Relaxed structures: Cs2BaCd2Te4

Films of Cs2BaCd2Te4 with (010) faces were cut to different thicknesses. Each has the bulk's composition, and bare surfaces. Indices refer to the conventional cell of the ordered crystal (C2/m). The in-plane lattice was held at the bulk's, and all atoms relaxed.

The (010) surface of Cs2BaCd2Te4 (C2/m), 4.7 Å film, relaxed in r2SCAN (VASP):
18
Lattice="17.5018 0.0179 0 -1.5518 9.1082 0 0 0 15.3625" pbc="T T F"
Te 0.541 2.585 5.182
Te 15.409 6.541 5.182
Cs 14.269 2.95 5.316
Cs 1.681 6.176 5.316
Cd 2.795 2.439 6.631
Cd 13.155 6.687 6.631
Ba 0 0 7.205
Te 4.636 4.482 7.22
Te 11.314 4.644 7.22
Te 3.339 0.081 8.142
Te 12.611 9.045 8.142
Ba 7.975 4.563 8.157
Cd 5.18 2.124 8.732
Cd 10.77 7.002 8.732
Cs 11.208 1.631 10.046
Cs 4.742 7.495 10.046
Te 7.434 1.978 10.181
Te 8.516 7.148 10.181

The (010) surface of Cs2BaCd2Te4 (C2/m), 4.7 Å film, relaxed in PBEsol (GPAW):
18
Lattice="17.1764 0.0128 0 -1.5254 8.9082 0 0 0 15.3625" pbc="T T F"
Te 0.523 2.554 5.191
Te 15.128 6.367 5.191
Cs 13.992 2.87 5.368
Cs 1.659 6.05 5.368
Cd 2.737 2.379 6.654
Cd 12.914 6.542 6.654
Ba 0 0 7.196
Te 4.55 4.408 7.217
Te 11.101 4.512 7.217
Te 3.276 0.052 8.145
Te 12.375 8.869 8.145
Ba 7.825 4.46 8.166
Cd 5.089 2.081 8.708
Cd 10.562 6.84 8.708
Cs 11.01 1.603 9.995
Cs 4.641 7.318 9.995
Te 7.303 1.906 10.172
Te 8.348 7.014 10.172

The (010) surface of Cs2BaCd2Te4 (C2/m), 7.1 Å film, relaxed in r2SCAN (VASP):
27
Lattice="17.5018 0.0179 0 -1.5518 9.1082 0 0 0 17.7249" pbc="T T F"
Te -0.046 2.459 6.362
Te 4.665 4.11 6.378
Te 11.285 5.016 6.378
Te 15.996 6.667 6.362
Cs 11.333 0.968 6.561
Cs 4.617 8.158 6.561
Ba 7.975 4.563 6.664
Cd 2.53 2.297 6.796
Cd 13.42 6.829 6.796
Ba 0 0 8.862
Te 3.641 0.459 8.862
Te 8.117 2.007 8.862
Cd 5.337 2.856 8.862
Cs 14.888 3.772 8.862
Cs 1.062 5.354 8.862
Cd 10.613 6.27 8.862
Te 7.833 7.119 8.862
Te 12.309 8.667 8.862
Cd 2.53 2.297 10.929
Cd 13.42 6.829 10.929
Ba 7.975 4.563 11.061
Cs 11.333 0.968 11.164
Cs 4.617 8.158 11.164
Te 4.665 4.11 11.346
Te 11.285 5.016 11.346
Te -0.046 2.459 11.363
Te 15.996 6.667 11.363

The (010) surface of Cs2BaCd2Te4 (C2/m), 7.1 Å film, relaxed in PBEsol (GPAW):
27
Lattice="17.1764 0.0128 0 -1.5254 8.9082 0 0 0 17.7249" pbc="T T F"
Te -0.083 2.446 6.392
Te 4.563 4.023 6.4
Te 11.088 4.898 6.4
Te 15.734 6.475 6.392
Cs 11.111 0.931 6.612
Cs 4.54 7.99 6.612
Ba 7.825 4.46 6.699
Cd 2.467 2.225 6.825
Cd 13.184 6.696 6.825
Ba 0 0 8.862
Te 3.568 0.432 8.862
Te 7.966 1.919 8.862
Cd 5.233 2.81 8.862
Cs 14.597 3.694 8.862
Cs 1.054 5.227 8.862
Cd 10.418 6.111 8.862
Te 7.685 7.002 8.862
Te 12.083 8.488 8.862
Cd 2.467 2.225 10.9
Cd 13.184 6.696 10.9
Ba 7.825 4.46 11.026
Cs 11.111 0.931 11.112
Cs 4.54 7.99 11.112
Te -0.083 2.446 11.333
Te 4.563 4.023 11.325
Te 11.088 4.898 11.325
Te 15.734 6.475 11.333

The (010) surface of Cs2BaCd2Te4 (C2/m), 9.4 Å film, relaxed in r2SCAN (VASP):
36
Lattice="17.5018 0.0179 0 -1.5518 9.1082 0 0 0 20.0874" pbc="T T F"
Te 0.024 2.492 6.287
Te 15.926 6.634 6.287
Te 4.588 4.206 6.457
Te 11.362 4.92 6.457
Ba 7.975 4.563 6.669
Cs 11.136 0.918 6.774
Cd 2.602 2.245 6.827
Cd 13.348 6.881 6.827
Cs 4.814 8.208 6.774
Ba 0 0 8.562
Cs 14.734 3.763 8.59
Cs 1.216 5.363 8.59
Te 8.037 2.048 8.812
Cd 5.336 2.819 8.847
Cd 10.614 6.307 8.847
Te 7.913 7.078 8.812
Te 3.59 0.386 8.868
Te 12.36 8.74 8.868
Cd 2.639 1.744 11.241
Te 4.385 4.177 11.219
Te 11.565 4.949 11.219
Cd 13.311 7.382 11.241
Te -0.062 2.515 11.276
Te 16.012 6.611 11.276
Cs 10.743 0.818 11.497
Ba 7.975 4.563 11.525
Cs 5.207 8.308 11.497
Cd 5.373 2.318 13.261
Cs 14.341 3.663 13.313
Cs 1.609 5.463 13.313
Cd 10.577 6.808 13.261
Ba 0 0 13.419
Te 3.387 0.357 13.631
Te 12.563 8.769 13.631
Te 7.951 2.071 13.8
Te 7.999 7.055 13.8

The (010) surface of Cs2BaCd2Te4 (C2/m), 9.4 Å film, relaxed in PBEsol (GPAW):
36
Lattice="17.1764 0.0128 0 -1.5254 8.9082 0 0 0 20.0874" pbc="T T F"
Te -0.011 2.488 6.353
Te 15.662 6.433 6.353
Te 4.483 4.137 6.501
Te 11.168 4.784 6.501
Ba 7.825 4.46 6.711
Cs 10.928 0.88 6.826
Cs 4.723 8.041 6.826
Cd 2.541 2.183 6.889
Cd 13.11 6.738 6.889
Ba 0 0 8.589
Cs 14.444 3.68 8.646
Cs 1.207 5.241 8.646
Te 7.901 1.973 8.832
Te 7.75 6.948 8.832
Te 3.529 0.361 8.892
Cd 5.238 2.766 8.851
Cd 10.413 6.155 8.851
Te 12.122 8.56 8.892
Cd 2.588 1.695 11.236
Te 4.296 4.099 11.196
Te 11.355 4.822 11.196
Cd 13.063 7.226 11.236
Te -0.075 2.488 11.256
Te 15.726 6.433 11.256
Cs 10.558 0.793 11.441
Cs 5.093 8.128 11.441
Ba 7.825 4.46 11.499
Cd 5.285 2.277 13.198
Cd 10.366 6.644 13.198
Cs 14.074 3.593 13.261
Cs 1.577 5.328 13.261
Ba 0 0 13.377
Te 3.342 0.324 13.586
Te 12.309 8.597 13.586
Te 7.836 1.972 13.734
Te 7.815 6.949 13.734
